Relaxed structures: Sb2AsClI2

In Sb2AsClI2, every As atom was replaced by P or Bi. Each began in the structure of Sb2AsClI2, and the atoms and the lattice relaxed within its symmetry.

Sb2PClI2 (Pmc21), held on the lattice of Sb2AsClI2, relaxed in PBE+D3(BJ):
{"group": "Pmc2_1", "cell": {"a": 4.046, "b": 10.523, "c": 8.704}, "sites": [["Cl", "2b", 0.5, 0.2949, 0.3319], ["I", "2a", 0, 0.4163, 0.9503], ["I", "2b", 0.5, 0.0696, 0.0044], ["P", "2a", 0, 0.2014, 0.6667], ["Sb", "2a", 0, 0.1178, 0.3942], ["Sb", "2b", 0.5, 0.365, 0.6524]]}
